Relaxed structures: V5Cr

Superlattices of V5Cr and Nb5Cr were built with (100) interfaces. Each has n planes of V and then n of Nb, and n was varied. Indices refer to the conventional cell of the ordered crystal (Cmmm). On the cubic axes of the simpler crystal in which V and Cr aren't told apart, (100) is of the type {110}. Each stands free: its atoms and lattice relaxed, so the two kinds of layer share one in-plane lattice. The two pure crystals are given unstrained, in the same structure.

V5Cr (Cmmm), relaxed in PBEsol (Quantum ESPRESSO):
{"group": "Cmmm", "cell": {"a": 4.138, "b": 12.466, "c": 2.929}, "sites": [["Cr", "2c", 0, 0.5, 0.5], ["V", "2a", 0, 0, 0], ["V", "4i", 0, 0.3386, 0], ["V", "4j", 0, 0.1678, 0.5]]}

Nb5V5Cr2 (Pmmm), 1 + 1 superlattice, relaxed in PBEsol (Quantum ESPRESSO):
{"group": "Pmmm", "cell": {"a": 3.094, "b": 4.221, "c": 13.406}, "sites": [["Cr", "1d", 0.5, 0, 0.5], ["Cr", "1f", 0.5, 0.5, 0], ["Nb", "1a", 0, 0, 0], ["Nb", "2q", 0, 0, 0.345], ["Nb", "2s", 0.5, 0, 0.171], ["V", "1g", 0, 0.5, 0.5], ["V", "2r", 0, 0.5, 0.1655], ["V", "2t", 0.5, 0.5, 0.3402]]}

Nb5V5Cr2 (Pmma), 2 + 2 superlattice, relaxed in PBEsol (Quantum ESPRESSO):
{"group": "Pmma", "cell": {"a": 13.175, "b": 3.085, "c": 8.6}, "sites": [["Cr", "2f", 0.25, 0.5, 0.1061], ["Cr", "2f", 0.25, 0.5, 0.6422], ["Nb", "2e", 0.25, 0, 0.3653], ["Nb", "4i", 0.0923, 0, 0.6402], ["Nb", "4j", 0.0831, 0.5, 0.3616], ["V", "2e", 0.25, 0, 0.8888], ["V", "4i", 0.0875, 0, 0.1091], ["V", "4j", 0.0836, 0.5, 0.8921]]}

Nb5Cr (Cmmm), relaxed in PBEsol (Quantum ESPRESSO):
{"group": "Cmmm", "cell": {"a": 4.626, "b": 13.325, "c": 3.204}, "sites": [["Cr", "2c", 0, 0.5, 0.5], ["Nb", "2a", 0, 0, 0], ["Nb", "4i", 0, 0.3425, 0], ["Nb", "4j", 0, 0.1652, 0.5]]}
